Computed properties of Cs2K2H3Br (Pmmm)

This crystal was built from Cs4H3Br (Pmmm) by replacing 50% of the Cs by K in an ordered pattern.

The geometry is from r2SCAN (our DFT code, 500 eV cutoff) under symmetry constraints. Single-point runs followed with the hybrid HSE06 (VASP) and the hybrid HISS+SOC (our DFT code). Values from PBEsol (VASP) follow a separate relaxation.

Computing times, on virtual CPUs of a shared AMD EPYC server
Method | k-points | One run
r2SCAN (our DFT code) | 6×4×3 | 42 s on 1 CPU
PBEsol (VASP) | 6×4×3 | not given
r2SCAN+D4 (our DFT code) | 6×4×3 | 25 s on 1 CPU
HISS+SOC (our DFT code) | 4×2×2 | 2.2 min on 2 CPUs
HSE06 (VASP) | 4×2×2 | not given
One run is the wall time to compute the 8-atom cell from scratch, at fixed geometry with those k-points, plus any analysis of its bands, orbitals and charges, which differs between methods.

A machine-learned potential finds that this structure, once disturbed, distorts and gains at least 15 meV per atom. The formation energy's elemental references include the Br2 molecule. HISS is a doubly range-separated hybrid on PBE, with exact exchange only at middle range.

Band gap (eV): r2SCAN gives 3.04, HSE06 gives 3.60, PBEsol gives 2.53, HISS+SOC gives 3.93
Formation energy (eV/atom): r2SCAN gives −0.657, PBEsol gives −0.557
Volume per atom (Å³): r2SCAN gives 33.67, PBEsol gives 32.24
Bulk modulus (GPa): PBEsol gives 12
Harmonic-mean electron mass (m_e): r2SCAN gives 0.813, PBEsol gives 0.795
Mean electronic permittivity: r2SCAN gives 2.61, PBEsol gives 2.89

In r2SCAN the gap is nearly direct; the valence edge is mainly H s; the conduction edge is mainly K s.

At 0 K, r2SCAN finds it unstable, with imaginary vibration at the zone centre (down to 128i cm⁻¹).

data_Cs2K2H3Br
_symmetry_space_group_name_H-M 'Pmmm'
_symmetry_Int_Tables_number 47
_cell_length_a 4.54
_cell_length_b 6.356
_cell_length_c 9.335
_cell_angle_alpha 90
_cell_angle_beta 90
_cell_angle_gamma 90
loop_
_atom_site_label
_atom_site_fract_x
_atom_site_fract_y
_atom_site_fract_z
H1 0 0.5 0
H2 0.5 0 0.2282
Br1 0 0.5 0.5
K1 0 0 0
K2 0 0 0.5
Cs1 0.5 0.5 0.214

Cs has 2 Br at 3.50 and 4 H at 3.02 to 3.18 Å.